Computed properties of NiMgZn2 (P4/mmm)

NiMgZn2 was derived from NiHgZn2 (P4/mmm; itself made from AuZn by substitution) by replacing Hg by Mg.

How was it computed?
We optimised the atoms and lattice with plane-wave PBE in VASP, keeping the symmetry. For comparison we relaxed it with the machine-learned potential PET-OMat-S.

Computing times, on virtual CPUs of a shared server
Method | k-points | One run
PBE (VASP) | 12×12×5 | 76 s on 1 CPU
revTPSS (VASP) | 12×12×5 | 6 min on 2 CPUs
PET-OMat-S | n/a | under 1 s on 1 CPU
One run is the wall time to compute the 4-atom cell from scratch, at fixed geometry with those k-points, plus any analysis of its bands, orbitals and charges, which differs between methods.

The cell's proportions changed by 34% as it relaxed. A machine-learned potential finds that this structure, once disturbed, distorts and gains at least 9 meV per atom. The density of states is a broadened average over interpolated bands, and can be 20% or more from the value at the Fermi level itself. The properties listed below are for a state with no moment on Ni. The Fermi velocity is from interpolated bands, which at times puts it 10 to 20% too low.

What does the calculation predict?
Property | Method and value
Formation energy (eV/atom) | PBE gives −0.154, PET-OMat-S gives −0.154
Volume per atom (Å³) | PBE gives 14.63, PET-OMat-S gives 14.59
Bulk modulus (GPa) | PET-OMat-S gives 83
Density of states at E_F (states/eV per atom) | PBE gives 0.40
Highest phonon at Γ (cm⁻¹) | PBE gives 239, PET-OMat-S gives 231
Mean Fermi velocity (10⁵ m/s) | PBE gives 7.0

It has no band gap in PBE, and the states at the Fermi level are mainly Ni d. Local-orbital LDA in the program SIESTA has no result, as it relaxes the parent to another structure.

What is known of its stability?
At 0 K, PBE finds no imaginary vibration at the zone centre, though PET-OMat-S finds it unstable, with imaginary vibration in a supercell of 16 atoms (down to 53i cm⁻¹).

Where are the atoms?
The crystal is tetragonal (P4/mmm). Its primitive cell in extended XYZ format, in Å:
4
Lattice="3.1244 0 0 0 3.1244 0 0 0 5.995" pbc="T T T"
Ni 0 0 2.998
Zn 1.562 1.562 1.726
Zn 1.562 1.562 4.269
Mg 0 0 0